Relaxed structures: GaAl4P4As

Films of GaAl4P4As with (100) faces were cut to different thicknesses. Each has the bulk's composition, and bare surfaces. Indices refer to the conventional cell of the ordered crystal (Imm2). The in-plane lattice was held at the bulk's, and all atoms relaxed.

GaAl4P4As (Imm2), relaxed in PBEsol (VASP):
{"group": "Imm2", "cell": {"a": 3.896, "b": 19.467, "c": 5.504}, "sites": [["Al", "4d", 0, 0.1033, 0.9964], ["Al", "4d", 0, 0.3003, 0.9968], ["As", "2a", 0, 0, 0.25], ["Ga", "2b", 0, 0.5, 0.0132], ["P", "4d", 0, 0.2016, 0.2497], ["P", "4d", 0, 0.3988, 0.2504]]}

GaAl4P4As (Imm2), relaxed in r2SCAN (VASP):
{"group": "Imm2", "cell": {"a": 3.897, "b": 19.478, "c": 5.506}, "sites": [["Al", "4d", 0, 0.1032, 0.0035], ["Al", "4d", 0, 0.3002, 0.003], ["As", "2a", 0, 0, 0.7508], ["Ga", "2b", 0, 0.5, 0.9873], ["P", "4d", 0, 0.2014, 0.7503], ["P", "4d", 0, 0.3986, 0.7492]]}

The (100) surface of GaAl4P4As (Imm2), 3.9 Å film, relaxed in HSE06 (VASP):
20
Lattice="5.5082 0 0 0 19.4798 0 0 0 14.9479" pbc="T T F"
As 3.91 9.74 6.118
P 3.908 5.805 6.33
P 3.908 13.675 6.33
P 3.915 1.937 6.406
P 3.915 17.543 6.406
Al 2.965 7.76 7.144
Al 2.965 11.719 7.144
Al 2.979 3.887 7.249
Al 2.979 15.593 7.249
Ga 2.984 0 7.302
Ga 0.23 9.74 7.646
Al 0.224 5.853 7.699
Al 0.224 13.626 7.699
Al 0.21 1.979 7.804
Al 0.21 17.5 7.804
P 1.161 7.803 8.542
P 1.161 11.676 8.542
P 1.154 3.935 8.618
P 1.154 15.545 8.618
As 1.155 0 8.829

The (100) surface of GaAl4P4As (Imm2), 3.9 Å film, relaxed in PBEsol (VASP):
20
Lattice="5.5043 0 0 0 19.467 0 0 0 14.9479" pbc="T T F"
As 3.907 9.733 6.09
P 3.895 5.796 6.31
P 3.895 13.671 6.31
P 3.902 1.925 6.401
P 3.902 17.542 6.401
Al 2.972 7.758 7.154
Al 2.972 11.709 7.154
Ga 2.987 0 7.331
Al 2.985 3.882 7.274
Al 2.985 15.585 7.274
Ga 0.235 9.733 7.617
Al 0.233 5.852 7.674
Al 0.233 13.615 7.674
Al 0.219 1.976 7.794
Al 0.219 17.491 7.794
P 1.15 7.808 8.547
P 1.15 11.659 8.547
P 1.143 3.938 8.638
P 1.143 15.529 8.638
As 1.155 0 8.858

The (100) surface of GaAl4P4As (Imm2), 3.9 Å film, relaxed in r2SCAN (VASP):
20
Lattice="5.5064 0 0 0 19.4781 0 0 0 14.9479" pbc="T T F"
As 3.913 9.739 6.119
P 3.905 5.803 6.338
P 3.905 13.675 6.338
P 3.914 1.932 6.415
P 3.914 17.546 6.415
Al 2.964 7.762 7.137
Al 2.964 11.716 7.137
Al 2.978 3.884 7.248
Al 2.978 15.594 7.248
Ga 2.982 0 7.301
Ga 0.228 9.739 7.647
Al 0.224 5.855 7.7
Al 0.224 13.623 7.7
Al 0.21 1.977 7.811
Al 0.21 17.501 7.811
P 1.161 7.807 8.533
P 1.161 11.671 8.533
P 1.152 3.936 8.61
P 1.152 15.543 8.61
As 1.16 0 8.829

The (100) surface of GaAl4P4As (Imm2), 5.8 Å film, relaxed in HSE06 (VASP):
30
Lattice="5.5082 0 0 0 19.4798 0 0 0 16.8958" pbc="T T F"
As 4.152 9.74 6.211
P 4.136 1.973 6.329
P 4.136 17.507 6.329
P 4.116 5.82 6.352
P 4.116 13.659 6.352
Ga 3.019 0 6.834
Al 2.95 3.889 6.875
Al 2.941 7.752 6.858
Al 2.941 11.728 6.858
Al 2.95 15.591 6.875
As 1.182 0 8.448
Al 5.265 2.008 8.448
P 1.191 3.918 8.448
Al 5.28 5.847 8.448
P 1.197 7.78 8.448
Ga 5.317 9.74 8.448
P 1.197 11.7 8.448
Al 5.28 13.633 8.448
P 1.191 15.562 8.448
Al 5.265 17.472 8.448
Al 2.95 3.889 10.02
Al 2.941 7.752 10.038
Al 2.941 11.728 10.038
Al 2.95 15.591 10.02
Ga 3.019 0 10.061
P 4.116 5.82 10.544
P 4.116 13.659 10.544
P 4.136 1.973 10.567
P 4.136 17.507 10.567
As 4.152 9.74 10.685

The (100) surface of GaAl4P4As (Imm2), 5.8 Å film, relaxed in PBEsol (VASP):
30
Lattice="5.5043 0 0 0 19.467 0 0 0 16.8958" pbc="T T F"
As 4.169 9.733 6.199
P 4.14 1.962 6.313
P 4.121 5.813 6.339
P 4.121 13.654 6.339
P 4.14 17.505 6.313
Ga 3.025 0 6.852
Al 2.955 3.881 6.892
Al 2.947 7.748 6.873
Al 2.947 11.719 6.873
Al 2.955 15.586 6.892
As 1.173 0 8.448
Al 5.238 2.009 8.448
P 1.174 3.918 8.448
Al 5.256 5.846 8.448
P 1.181 7.78 8.448
Ga 5.295 9.733 8.448
P 1.181 11.687 8.448
Al 5.256 13.621 8.448
P 1.174 15.549 8.448
Al 5.238 17.458 8.448
Ga 3.025 0 10.044
Al 2.955 3.881 10.004
Al 2.947 7.748 10.023
Al 2.947 11.719 10.023
Al 2.955 15.586 10.004
P 4.14 1.962 10.583
P 4.121 5.813 10.557
P 4.121 13.654 10.557
P 4.14 17.505 10.583
As 4.169 9.733 10.697

The (100) surface of GaAl4P4As (Imm2), 5.8 Å film, relaxed in r2SCAN (VASP):
30
Lattice="5.5064 0 0 0 19.4781 0 0 0 16.8958" pbc="T T F"
As 4.155 9.739 6.21
P 4.13 1.967 6.331
P 4.13 17.511 6.331
P 4.111 5.819 6.358
P 4.111 13.66 6.358
Ga 3.014 0 6.836
Al 2.949 3.886 6.872
Al 2.943 7.753 6.853
Al 2.943 11.725 6.853
Al 2.949 15.593 6.872
As 1.178 0 8.448
Al 5.262 2.007 8.448
P 1.192 3.916 8.448
Al 5.283 5.848 8.448
P 1.202 7.782 8.448
Ga 5.319 9.739 8.448
P 1.202 11.696 8.448
Al 5.283 13.63 8.448
P 1.192 15.562 8.448
Al 5.262 17.471 8.448
Al 2.949 3.886 10.024
Al 2.943 7.753 10.043
Al 2.943 11.725 10.043
Al 2.949 15.593 10.024
Ga 3.014 0 10.059
P 4.111 5.819 10.538
P 4.111 13.66 10.538
P 4.13 1.967 10.565
P 4.13 17.511 10.565
As 4.155 9.739 10.685

The (100) surface of GaAl4P4As (Imm2), 7.8 Å film, relaxed in HSE06 (VASP):
40
Lattice="5.5082 0 0 0 19.4798 0 0 0 18.8438" pbc="T T F"
As 4.151 9.74 6.162
P 4.136 1.968 6.337
P 4.121 5.808 6.334
P 4.121 13.672 6.334
P 4.136 17.512 6.337
Al 3.016 7.75 6.949
Al 3.016 11.73 6.949
Ga 3.063 0 6.952
Al 3.005 3.885 6.99
Al 3.005 15.595 6.99
Al 5.366 5.842 8.329
Ga 5.428 9.74 8.28
Al 5.366 13.638 8.329
Al 5.344 2.002 8.358
Al 5.344 17.477 8.358
As 1.238 0 8.517
P 1.245 3.913 8.513
P 1.253 7.77 8.472
P 1.253 11.71 8.472
P 1.245 15.567 8.513
P 4 5.827 10.331
As 3.992 9.74 10.327
P 4 13.653 10.331
P 4.007 1.97 10.371
P 4.007 17.51 10.371
Al 2.612 3.898 10.515
Al 2.589 7.737 10.486
Al 2.589 11.742 10.486
Al 2.612 15.582 10.515
Ga 2.674 0 10.564
Al 0.262 1.99 11.895
Al 0.251 5.855 11.854
Ga 0.309 9.74 11.892
Al 0.251 13.625 11.854
Al 0.262 17.49 11.895
P 1.367 3.932 12.509
P 1.382 7.772 12.507
P 1.382 11.708 12.507
P 1.367 15.548 12.509
As 1.396 0 12.682

The (100) surface of GaAl4P4As (Imm2), 7.8 Å film, relaxed in PBEsol (VASP):
40
Lattice="5.5043 0 0 0 19.467 0 0 0 18.8438" pbc="T T F"
As 4.168 9.733 6.154
P 4.137 1.959 6.323
P 4.124 5.801 6.319
P 4.124 13.666 6.319
P 4.137 17.508 6.323
Ga 3.071 0 6.97
Al 3.012 3.879 7.013
Al 3.028 7.746 6.972
Al 3.028 11.721 6.972
Al 3.012 15.588 7.013
Al 5.352 5.841 8.325
Ga 5.419 9.733 8.282
Al 5.352 13.626 8.325
Al 5.328 2 8.357
Al 5.328 17.467 8.357
As 1.236 0 8.521
P 1.233 3.912 8.521
P 1.241 7.77 8.476
P 1.241 11.697 8.476
P 1.233 15.555 8.521
P 3.985 5.821 10.323
As 3.988 9.733 10.322
P 3.985 13.646 10.323
P 3.993 1.964 10.368
P 3.993 17.503 10.368
Al 2.6 3.893 10.519
Al 2.575 7.733 10.486
Al 2.575 11.734 10.486
Al 2.6 15.574 10.519
Ga 2.667 0 10.562
Al 0.26 5.855 11.83
Al 0.26 13.612 11.83
Al 0.276 1.988 11.872
Ga 0.319 9.733 11.874
Al 0.276 17.479 11.872
P 1.372 3.932 12.525
P 1.385 7.774 12.521
P 1.385 11.693 12.521
P 1.372 15.535 12.525
As 1.416 0 12.69

The (100) surface of GaAl4P4As (Imm2), 7.8 Å film, relaxed in r2SCAN (VASP):
40
Lattice="5.5064 0 0 0 19.4781 0 0 0 18.8438" pbc="T T F"
As 4.157 9.739 6.165
P 4.133 1.962 6.344
P 4.117 5.806 6.342
P 4.117 13.672 6.342
P 4.133 17.516 6.344
Al 3.013 7.751 6.936
Al 3.013 11.727 6.936
Ga 3.059 0 6.954
Al 3 3.881 6.98
Al 3 15.597 6.98
Al 5.366 5.843 8.331
Ga 5.43 9.739 8.284
Al 5.366 13.636 8.331
Al 5.343 2.001 8.362
Al 5.343 17.477 8.362
As 1.238 0 8.516
P 1.246 3.912 8.507
P 1.255 7.771 8.465
P 1.255 11.707 8.465
P 1.246 15.566 8.507
P 3.999 5.827 10.336
As 3.991 9.739 10.328
P 3.999 13.651 10.336
P 4.009 1.968 10.379
P 4.009 17.51 10.379
Al 2.612 3.897 10.513
Al 2.589 7.738 10.482
Al 2.589 11.74 10.482
Al 2.612 15.582 10.513
Ga 2.677 0 10.56
Al 0.26 1.988 11.908
Al 0.247 5.858 11.864
Ga 0.306 9.739 11.89
Al 0.247 13.62 11.864
Al 0.26 17.49 11.908
P 1.364 3.933 12.502
P 1.38 7.777 12.5
P 1.38 11.701 12.5
P 1.364 15.545 12.502
As 1.404 0 12.679
